Relaxed structures: RuRhZnSn

In RuRhZnSn, every Zn atom was replaced by Cd or In. Each began in the structure of RuRhZnSn, and the atoms and the lattice relaxed within its symmetry.

RuRhZnSn (F-43m), relaxed in SOGGA11 (VASP):
{"group": "F-43m", "cell": {"a": 6.282}, "sites": [["Rh", "4b", 0, 0, 0.5], ["Ru", "4a", 0, 0, 0], ["Sn", "4d", 0.25, 0.25, 0.75], ["Zn", "4c", 0.25, 0.25, 0.25]]}

RuRhZnSn (F-43m), relaxed in rev-vdW-DF2 (VASP):
{"group": "F-43m", "cell": {"a": 6.217}, "sites": [["Rh", "4b", 0, 0, 0.5], ["Ru", "4a", 0, 0, 0], ["Sn", "4d", 0.25, 0.25, 0.75], ["Zn", "4c", 0.25, 0.25, 0.25]]}

RuRhZnSn (F-43m), relaxed in optB88-vdW (CP2K):
{"group": "F-43m", "cell": {"a": 6.31}, "sites": [["Rh", "4b", 0, 0, 0.5], ["Ru", "4a", 0, 0, 0], ["Sn", "4d", 0.25, 0.25, 0.75], ["Zn", "4c", 0.25, 0.25, 0.25]]}

RuRhCdSn (F-43m), relaxed in PBEsol (our DFT code):
{"group": "F-43m", "cell": {"a": 6.346}, "sites": [["Cd", "4c", 0.25, 0.25, 0.25], ["Rh", "4b", 0, 0, 0.5], ["Ru", "4a", 0, 0, 0], ["Sn", "4d", 0.25, 0.25, 0.75]]}

RuRhCdSn (F-43m), relaxed in SOGGA11 (VASP):
{"group": "F-43m", "cell": {"a": 6.466}, "sites": [["Cd", "4c", 0.25, 0.25, 0.25], ["Rh", "4b", 0, 0, 0.5], ["Ru", "4a", 0, 0, 0], ["Sn", "4d", 0.25, 0.25, 0.75]]}

RuRhCdSn (F-43m), relaxed in rev-vdW-DF2 (VASP):
{"group": "F-43m", "cell": {"a": 6.4}, "sites": [["Cd", "4c", 0.25, 0.25, 0.25], ["Rh", "4b", 0, 0, 0.5], ["Ru", "4a", 0, 0, 0], ["Sn", "4d", 0.25, 0.25, 0.75]]}

RuRhCdSn (F-43m), relaxed in r2SCAN+rVV10 (VASP):
{"group": "F-43m", "cell": {"a": 6.374}, "sites": [["Cd", "4c", 0.25, 0.25, 0.25], ["Rh", "4b", 0, 0, 0.5], ["Ru", "4a", 0, 0, 0], ["Sn", "4d", 0.25, 0.25, 0.75]]}

RuRhCdSn (F-43m), relaxed in HSE06 (our DFT code):
{"group": "F-43m", "cell": {"a": 6.359}, "sites": [["Cd", "4c", 0.25, 0.25, 0.25], ["Rh", "4b", 0, 0, 0.5], ["Ru", "4a", 0, 0, 0], ["Sn", "4d", 0.25, 0.25, 0.75]]}

RuRhCdSn (F-43m), relaxed in HISS (our DFT code):
{"group": "F-43m", "cell": {"a": 6.332}, "sites": [["Cd", "4c", 0.25, 0.25, 0.25], ["Rh", "4b", 0, 0, 0.5], ["Ru", "4a", 0, 0, 0], ["Sn", "4d", 0.25, 0.25, 0.75]]}

RuRhInSn (F-43m), relaxed in PBEsol (our DFT code):
{"group": "F-43m", "cell": {"a": 6.387}, "sites": [["In", "4c", 0.25, 0.25, 0.25], ["Rh", "4b", 0, 0, 0.5], ["Ru", "4a", 0, 0, 0], ["Sn", "4d", 0.25, 0.25, 0.75]]}

RuRhInSn (F-43m), relaxed in SOGGA11 (VASP):
{"group": "F-43m", "cell": {"a": 6.501}, "sites": [["In", "4c", 0.25, 0.25, 0.25], ["Rh", "4b", 0, 0, 0.5], ["Ru", "4a", 0, 0, 0], ["Sn", "4d", 0.25, 0.25, 0.75]]}

RuRhInSn (F-43m), relaxed in rev-vdW-DF2 (VASP):
{"group": "F-43m", "cell": {"a": 6.435}, "sites": [["In", "4c", 0.25, 0.25, 0.25], ["Rh", "4b", 0, 0, 0.5], ["Ru", "4a", 0, 0, 0], ["Sn", "4d", 0.25, 0.25, 0.75]]}

RuRhInSn (F-43m), relaxed in r2SCAN+rVV10 (VASP):
{"group": "F-43m", "cell": {"a": 6.404}, "sites": [["In", "4c", 0.25, 0.25, 0.25], ["Rh", "4b", 0, 0, 0.5], ["Ru", "4a", 0, 0, 0], ["Sn", "4d", 0.25, 0.25, 0.75]]}

RuRhInSn (F-43m), relaxed in HSE06 (our DFT code):
{"group": "F-43m", "cell": {"a": 6.388}, "sites": [["In", "4c", 0.25, 0.25, 0.25], ["Rh", "4b", 0, 0, 0.5], ["Ru", "4a", 0, 0, 0], ["Sn", "4d", 0.25, 0.25, 0.75]]}

RuRhInSn (F-43m), relaxed in HISS (our DFT code):
{"group": "F-43m", "cell": {"a": 6.355}, "sites": [["In", "4c", 0.25, 0.25, 0.25], ["Rh", "4b", 0, 0, 0.5], ["Ru", "4a", 0, 0, 0], ["Sn", "4d", 0.25, 0.25, 0.75]]}

RuRhInSn (F-43m), relaxed in optB88-vdW (CP2K):
{"group": "F-43m", "cell": {"a": 6.54}, "sites": [["In", "4c", 0.25, 0.25, 0.25], ["Rh", "4b", 0, 0, 0.5], ["Ru", "4a", 0, 0, 0], ["Sn", "4d", 0.25, 0.25, 0.75]]}

RuRhCdSn (F-43m), held on the lattice of RuRhZnSn, relaxed in r2SCAN (our DFT code):
{"group": "F-43m", "cell": {"a": 6.196}, "sites": [["Cd", "4c", 0.25, 0.25, 0.25], ["Rh", "4b", 0, 0, 0.5], ["Ru", "4a", 0, 0, 0], ["Sn", "4d", 0.25, 0.25, 0.75]]}

RuRhCdSn (F-43m), held on the lattice of RuRhZnSn, relaxed in PBEsol (our DFT code):
{"group": "F-43m", "cell": {"a": 6.171}, "sites": [["Cd", "4c", 0.25, 0.25, 0.25], ["Rh", "4b", 0, 0, 0.5], ["Ru", "4a", 0, 0, 0], ["Sn", "4d", 0.25, 0.25, 0.75]]}

RuRhCdSn (F-43m), held on the lattice of RuRhZnSn, relaxed in SOGGA11 (VASP):
{"group": "F-43m", "cell": {"a": 6.282}, "sites": [["Cd", "4c", 0.25, 0.25, 0.25], ["Rh", "4b", 0, 0, 0.5], ["Ru", "4a", 0, 0, 0], ["Sn", "4d", 0.25, 0.25, 0.75]]}

RuRhCdSn (F-43m), held on the lattice of RuRhZnSn, relaxed in rev-vdW-DF2 (VASP):
{"group": "F-43m", "cell": {"a": 6.217}, "sites": [["Cd", "4c", 0.25, 0.25, 0.25], ["Rh", "4b", 0, 0, 0.5], ["Ru", "4a", 0, 0, 0], ["Sn", "4d", 0.25, 0.25, 0.75]]}

RuRhCdSn (F-43m), held on the lattice of RuRhZnSn, relaxed in r2SCAN+rVV10 (VASP):
{"group": "F-43m", "cell": {"a": 6.187}, "sites": [["Cd", "4c", 0.25, 0.25, 0.25], ["Rh", "4b", 0, 0, 0.5], ["Ru", "4a", 0, 0, 0], ["Sn", "4d", 0.25, 0.25, 0.75]]}

RuRhCdSn (F-43m), held on the lattice of RuRhZnSn, relaxed in HSE06 (our DFT code):
{"group": "F-43m", "cell": {"a": 6.183}, "sites": [["Cd", "4c", 0.25, 0.25, 0.25], ["Rh", "4b", 0, 0, 0.5], ["Ru", "4a", 0, 0, 0], ["Sn", "4d", 0.25, 0.25, 0.75]]}

RuRhCdSn (F-43m), held on the lattice of RuRhZnSn, relaxed in HISS (our DFT code):
{"group": "F-43m", "cell": {"a": 6.153}, "sites": [["Cd", "4c", 0.25, 0.25, 0.25], ["Rh", "4b", 0, 0, 0.5], ["Ru", "4a", 0, 0, 0], ["Sn", "4d", 0.25, 0.25, 0.75]]}
